Tetragonal Cs2AgAuCl2Br4 from first principles

The starting structure is a calculated one from the Open Quantum Materials Database.

Our DFT code relaxed the cell in HSE06, with our DFT code's soft PAW datasets, plane waves to 420 eV, Gaussian smearing of 0.02 eV. That geometry also served for r2SCAN+D3(BJ)+SOC (our DFT code). A copy was also relaxed with r2SCAN (our DFT code).

Computing times, on virtual CPUs of a shared AMD EPYC server
Method | k-points | One run
HSE06 (our DFT code) | 4×4×4 | 43 s on 4 CPUs
HSE06 (VASP) | 2×2×2 | not given
r2SCAN (our DFT code) | 4×4×4 | 42 s on 1 CPU
mBEEF (VASP) | 4×4×4 | not given
r2SCAN+D3(BJ)+SOC (our DFT code) | 4×4×4 | 47 s on 2 CPUs
HSEsol (VASP) | 3×3×3 | not given
One run is the wall time to compute the 10-atom cell from scratch, at fixed geometry with those k-points, plus any analysis of its bands, orbitals and charges, which differs between methods. Semilocal runs correct the energies, forces and stresses of HSE06 (VASP) for a coarse k-mesh, and a single run's time leaves them out.

The formation energy's elemental references include the Br2 molecule.

The crystal is tetragonal (I4/mmm). Its primitive cell in JSON:
{"lattice_angstrom": [[-3.8879, 3.8879, 5.7808], [3.8879, -3.8879, 5.7808], [3.8879, 3.8879, -5.7808]], "species": ["Cl", "Cl", "Br", "Br", "Br", "Br", "Ag", "Cs", "Cs", "Au"], "fractional": [[0.2055, 0.2055, 0.0], [0.7945, 0.7945, 0.0], [0.2769, 0.2769, 0.5538], [0.7231, 0.7231, 0.4462], [0.2769, 0.7231, 0.0], [0.7231, 0.2769, 0.0], [0.0, 0.0, 0.0], [0.75, 0.25, 0.5], [0.25, 0.75, 0.5], [0.5, 0.5, 0.0]]}

At 0 K, PBEsol in our DFT code finds no imaginary vibration at the zone centre.

Band gap (eV): HSE06 gives 1.58, r2SCAN gives 0.66, r2SCAN+D3(BJ)+SOC gives 1.01
Formation energy (eV/atom): HSE06 gives −1.102, r2SCAN gives −1.243
Volume per atom (Å³): HSE06 gives 34.95, r2SCAN gives 32.90
Harmonic-mean electron mass (m_e): r2SCAN gives 0.322, r2SCAN+D3(BJ)+SOC gives 0.489
Harmonic-mean hole mass (m_e): r2SCAN gives 0.33, r2SCAN+D3(BJ)+SOC gives 0.41

In HSE06 the gap is nearly direct.